Relaxed structures: Rh4CuZn3

One point defect at a time was put into Rh4CuZn3: Rh-on-Cu antisite; Zn vacancy (site 2 of 2). The perfect cell has 32 atoms. Its lattice was held, and the atoms relaxed.

A neutral Rh-on-Cu antisite in Rh4CuZn3 (I4/mmm), 32-atom cell, relaxed in r2SCAN:
{"group": "I4/mmm", "cell": {"a": 5.949, "c": 23.82}, "sites": [["Cu", "2b", 0, 0, 0.5], ["Cu", "4d", 0, 0.5, 0.25], ["Rh", "2a", 0, 0, 0], ["Rh", "16m", 0.2459, 0.2459, 0.4368], ["Rh", "16m", 0.2475, 0.2475, 0.1882], ["Zn", "4c", 0, 0.5, 0], ["Zn", "4e", 0, 0, 0.1236], ["Zn", "4e", 0, 0, 0.2512], ["Zn", "4e", 0, 0, 0.3721], ["Zn", "8g", 0, 0.5, 0.1265]]}

A neutral Rh-on-Cu antisite in Rh4CuZn3 (I4/mmm), 32-atom cell, relaxed in PBEsol:
{"group": "I4/mmm", "cell": {"a": 5.923, "c": 23.718}, "sites": [["Cu", "2b", 0, 0, 0.5], ["Cu", "4d", 0, 0.5, 0.25], ["Rh", "2a", 0, 0, 0], ["Rh", "16m", 0.2458, 0.2458, 0.4369], ["Rh", "16m", 0.2472, 0.2472, 0.1883], ["Zn", "4c", 0, 0.5, 0], ["Zn", "4e", 0, 0, 0.1235], ["Zn", "4e", 0, 0, 0.2513], ["Zn", "4e", 0, 0, 0.3721], ["Zn", "8g", 0, 0.5, 0.1265]]}

A neutral Zn vacancy (site 2 of 2) in Rh4CuZn3 (I4/mmm), 32-atom cell, relaxed in r2SCAN:
{"group": "I4mm", "cell": {"a": 5.949, "c": 23.82}, "sites": [["Cu", "2a", 0, 0, 0.2528], ["Cu", "2a", 0, 0, 0.7428], ["Cu", "4b", 0, 0.5, 0.0018], ["Rh", "8c", 0.2367, 0.2367, 0.1852], ["Rh", "8c", 0.2388, 0.2388, 0.0646], ["Rh", "8c", 0.2429, 0.2429, 0.8112], ["Rh", "8c", 0.2435, 0.2435, 0.4388], ["Zn", "2a", 0, 0, 0.3711], ["Zn", "2a", 0, 0, 0.5067], ["Zn", "2a", 0, 0, 0.6262], ["Zn", "2a", 0, 0, 0.8779], ["Zn", "2a", 0, 0, 0.9977], ["Zn", "4b", 0, 0.5, 0.1244], ["Zn", "4b", 0, 0.5, 0.2485], ["Zn", "4b", 0, 0.5, 0.3755]]}

A neutral Zn vacancy (site 2 of 2) in Rh4CuZn3 (I4/mmm), 32-atom cell, relaxed in PBEsol:
{"group": "I4mm", "cell": {"a": 5.923, "c": 23.718}, "sites": [["Cu", "2a", 0, 0, 0.2533], ["Cu", "2a", 0, 0, 0.742], ["Cu", "4b", 0, 0.5, 0.0019], ["Rh", "8c", 0.2353, 0.2353, 0.185], ["Rh", "8c", 0.2373, 0.2373, 0.0648], ["Rh", "8c", 0.2416, 0.2416, 0.811], ["Rh", "8c", 0.2421, 0.2421, 0.439], ["Zn", "2a", 0, 0, 0.3705], ["Zn", "2a", 0, 0, 0.5075], ["Zn", "2a", 0, 0, 0.6262], ["Zn", "2a", 0, 0, 0.8786], ["Zn", "2a", 0, 0, 0.9971], ["Zn", "4b", 0, 0.5, 0.1244], ["Zn", "4b", 0, 0.5, 0.2483], ["Zn", "4b", 0, 0.5, 0.3755]]}
